Relaxed structures: V2O5

In V2O5, every V atom was replaced by Nb or Ta. Each began in the structure of V2O5, and the atoms and the lattice relaxed within its symmetry.

Nb2O5 (Pmmn), held on the lattice of V2O5, relaxed in PBEsol (VASP):
{"group": "Pmmn", "origin": 2, "cell": {"a": 3.543, "b": 11.59, "c": 4.259}, "sites": [["Nb", "4e", 0.25, 0.0943, 0.1777], ["O", "2a", 0.25, 0.25, 0.085], ["O", "4e", 0.25, 0.0967, 0.5884], ["O", "4e", 0.25, 0.5739, 0.9855]]}
